Relaxed structures: CuMoO4

In CuMoO4, one Cu atom in 4 was replaced by Co, Zn or Se. All runs used one cell of 24 atoms, in which the atoms and the lattice relaxed.

Co substituting for Cu in CuMoO4 (P-1), 1 in 4, spin-polarized, not the ground state, relaxed in r2SCAN:
24
Lattice="-4.4987 4.9034 0.0547 4.8617 4.8484 -0.1067 3.8743 -0.0638 -5.8148" pbc="T T T"
O 2.823 5.065 -5.256
O 5.407 2.016 -5.163
O 7.615 5.079 -5.236
O 5.548 6.88 -5.228
Mo 6.697 3.589 -4.867
Mo 1.932 3.599 -4.77
Cu 4.43 6.004 -3.892
O 3.085 2.768 -3.751
Co -0.292 6.052 -3.79
O 3.301 7.6 -3.778
O 5.464 4.346 -3.688
O 0.746 4.336 -3.589
O 3.475 5.324 -2.265
O 1.051 6.871 -2.216
O 0.945 2.072 -2.071
Cu 4.504 3.642 -2.093
O -1.213 5.322 -2.134
Cu -0.186 3.654 -1.977
Mo 2.254 6.131 -1.14
Mo -2.418 6.119 -0.979
O -1.36 2.795 -0.698
O -1.118 7.712 -0.697
O 1.465 4.637 -0.59
O -3.306 4.643 -0.531

Co substituting for Cu in CuMoO4 (P-1), 1 in 4, spin-polarized, not the ground state, relaxed in PBEsol:
24
Lattice="-4.4447 4.9188 0.1717 4.7373 4.8015 -0.1945 3.9272 -0.1112 -5.8538" pbc="T T T"
O 7.552 5.045 -5.339
O 5.492 6.817 -5.298
O 5.35 1.932 -5.216
O 2.877 5.053 -5.24
Mo 6.58 3.539 -4.947
Mo 1.934 3.566 -4.772
Cu 4.349 5.954 -3.959
O 3.121 2.714 -3.763
O 5.4 4.284 -3.756
Co -0.235 6.033 -3.769
O 3.269 7.576 -3.749
O 0.781 4.346 -3.58
O 3.417 5.266 -2.279
O 1.019 6.81 -2.228
O 0.94 2.021 -2.094
Cu 4.458 3.581 -2.12
O -1.161 5.319 -2.123
Cu -0.129 3.641 -1.932
Mo 2.244 6.073 -1.146
Mo -2.315 6.102 -0.921
O -1.313 2.8 -0.632
O 1.388 4.563 -0.606
O -1.134 7.662 -0.599
O -3.249 4.612 -0.454

Zn substituting for Cu in CuMoO4 (P-1), 1 in 4, spin-polarized, not the ground state, relaxed in r2SCAN:
24
Lattice="-4.5225 4.8686 0.038 4.917 4.8357 -0.0459 3.8578 -0.0761 -5.8272" pbc="T T T"
O 2.825 5.039 -5.252
O 7.57 5.021 -5.275
O 5.415 2.036 -5.154
O 5.595 6.851 -5.154
Mo 6.658 3.522 -4.816
Mo 1.951 3.569 -4.77
Zn -0.417 5.887 -4.018
Cu 4.455 5.995 -3.832
O 3.3 7.565 -3.764
O 3.095 2.742 -3.737
O 0.745 4.298 -3.586
O 5.485 4.335 -3.633
O -1.213 5.279 -2.159
O 3.507 5.299 -2.227
O 0.961 2.059 -2.059
Cu 4.521 3.619 -2.051
O 1.131 6.9 -2.088
Cu -0.17 3.634 -1.968
Mo 2.298 6.094 -1.058
Mo -2.385 6.091 -1.018
O -1.339 2.784 -0.673
O -1.126 7.649 -0.687
O 1.458 4.616 -0.55
O -3.292 4.654 -0.492

Zn substituting for Cu in CuMoO4 (P-1), 1 in 4, spin-polarized, not the ground state, relaxed in PBEsol:
24
Lattice="-4.485 4.8494 0.0808 4.884 4.8234 -0.041 3.852 -0.1025 -5.8414" pbc="T T T"
O 7.532 5 -5.304
O 5.389 2.007 -5.166
O 2.83 5.016 -5.249
O 5.574 6.811 -5.142
Mo 1.934 3.542 -4.767
Mo 6.598 3.494 -4.838
Zn -0.416 5.851 -3.998
Cu 4.435 5.969 -3.818
O 3.089 2.716 -3.733
O 3.3 7.523 -3.748
O 0.752 4.275 -3.562
O 5.456 4.316 -3.631
O 3.498 5.265 -2.216
Cu 4.503 3.595 -2.05
O -1.182 5.235 -2.13
O 0.962 2.042 -2.04
O 1.14 6.88 -2.044
Cu -0.149 3.602 -1.949
Mo -2.328 6.053 -0.967
Mo 2.319 6.066 -1.02
O -1.312 2.77 -0.646
O -1.102 7.615 -0.641
O 1.45 4.583 -0.519
O -3.262 4.616 -0.441

Se substituting for Cu in CuMoO4 (P-1), 1 in 4, spin-polarized, not the ground state, relaxed in r2SCAN:
24
Lattice="-4.4985 4.9968 0.3666 4.7557 4.8344 -0.5519 4.294 -0.0494 -6.4344" pbc="T T T"
O 7.999 5.098 -6.203
O 5.888 7.009 -6.06
O 5.531 1.868 -5.901
O 3.171 5.237 -5.771
Mo 6.836 3.561 -5.7
Mo 2.318 3.662 -5.339
Cu 4.676 6.101 -4.665
O 5.674 4.325 -4.622
Se 0.087 6.022 -4.333
O 3.5 7.79 -4.275
O 0.988 4.606 -4.097
O 3.264 3.161 -3.959
Cu 4.536 3.736 -2.505
O 3.455 5.405 -2.479
O 1.008 1.909 -2.428
O 1.186 7.065 -2.376
O -1.138 5.276 -2.137
Cu -0.015 3.608 -1.937
Mo 2.305 6.159 -1.364
Mo -2.267 6.073 -1.056
O 1.419 4.635 -0.848
O -3.284 4.621 -0.452
O -1.352 7.638 -0.538
O -1.17 2.817 -0.392

Se substituting for Cu in CuMoO4 (P-1), 1 in 4, spin-polarized, not the ground state, relaxed in PBEsol:
24
Lattice="-4.4647 4.9753 0.3546 4.7414 4.8332 -0.5389 4.2637 -0.0389 -6.34" pbc="T T T"
O 7.932 5.11 -6.109
O 5.844 6.995 -5.974
O 5.52 1.901 -5.802
O 3.163 5.24 -5.687
Mo 6.798 3.588 -5.61
Mo 2.279 3.658 -5.282
Cu 4.636 6.097 -4.576
O 5.645 4.358 -4.519
Se 0.095 6.04 -4.217
O 3.506 7.777 -4.203
O 0.985 4.595 -4.014
O 3.257 3.139 -3.917
Cu 4.528 3.722 -2.478
O 3.461 5.38 -2.465
O 0.998 1.921 -2.381
O 1.183 7.024 -2.383
O -1.104 5.268 -2.132
Cu -0.011 3.601 -1.921
Mo 2.314 6.129 -1.342
Mo -2.227 6.064 -1.027
O 1.41 4.599 -0.844
O -1.306 7.627 -0.546
O -1.163 2.802 -0.419
O -3.257 4.6 -0.442
